Relaxed structures: NdB3O6

In NdB3O6, one Nd atom in 4 was replaced by La or Eu. All runs used one cell of 40 atoms, in which the atoms and the lattice relaxed.

NdB3O6 (C2/c), spin-polarized, relaxed in PBEsol:
{"group": "C2/c", "cell": {"a": 9.738, "b": 8.033, "c": 6.334, "beta": 126.22}, "sites": [["B", "4e", 0, 0.2193, 0.25], ["B", "8f", 0.2247, 0.4341, 0.5833], ["Nd", "4e", 0, 0.1977, 0.75], ["O", "8f", 0.1017, 0.3114, 0.4932], ["O", "8f", 0.1058, 0.1092, 0.2108], ["O", "8f", 0.1996, 0.4101, 0.9949]]}

NdB3O6 (C2/c), spin-polarized, relaxed in r2SCAN:
{"group": "C2/c", "cell": {"a": 9.789, "b": 8.069, "c": 6.373, "beta": 126.5}, "sites": [["B", "4e", 0, 0.2204, 0.25], ["B", "8f", 0.2252, 0.4333, 0.5829], ["Nd", "4e", 0, 0.1991, 0.75], ["O", "8f", 0.1018, 0.3125, 0.4921], ["O", "8f", 0.1061, 0.1112, 0.2127], ["O", "8f", 0.2005, 0.4116, 0.9973]]}

NdB3O6 (C2/c), spin-polarized, relaxed in HISS:
{"group": "C2/c", "cell": {"a": 9.782, "b": 8.058, "c": 6.357, "beta": 126.74}, "sites": [["B", "4e", 0, 0.2214, 0.25], ["B", "8f", 0.2265, 0.4328, 0.5843], ["Nd", "4e", 0, 0.2014, 0.75], ["O", "8f", 0.102, 0.3137, 0.4918], ["O", "8f", 0.1054, 0.1132, 0.2127], ["O", "8f", 0.2028, 0.4125, 0.0001]]}

La substituting for Nd in NdB3O6 (C2/c), 1 in 4, spin-polarized, relaxed in PBEsol:
{"group": "C2", "cell": {"a": 10.495, "b": 8.061, "c": 9.778, "beta": 102.23}, "sites": [["B", "2a", 0, 0.9055, 0], ["B", "2b", 0, 0.4049, 0.5], ["B", "4c", 0.0831, 0.5574, 0.3065], ["B", "4c", 0.0843, 0.0598, 0.8104], ["B", "4c", 0.1661, 0.1926, 0.4396], ["B", "4c", 0.1667, 0.691, 0.9422], ["B", "4c", 0.2486, 0.3447, 0.2473], ["La", "2b", 0, 0.8218, 0.5], ["Nd", "2a", 0, 0.3231, 0], ["Nd", "4c", 0.25, 0.4263, 0.7512], ["O", "4c", 0.019, 0.5143, 0.6254], ["O", "4c", 0.0192, 0.0153, 0.1247], ["O", "4c", 0.1213, 0.8134, 0.0197], ["O", "4c", 0.1215, 0.3132, 0.5195], ["O", "4c", 0.1225, 0.5358, 0.9226], ["O", "4c", 0.1229, 0.0372, 0.4199], ["O", "4c", 0.1266, 0.4347, 0.228], ["O", "4c", 0.1269, 0.2159, 0.8286], ["O", "4c", 0.1286, 0.7121, 0.3242], ["O", "4c", 0.1312, 0.9382, 0.7341], ["O", "4c", 0.2299, 0.2339, 0.1234], ["O", "4c", 0.2316, 0.7365, 0.627]]}
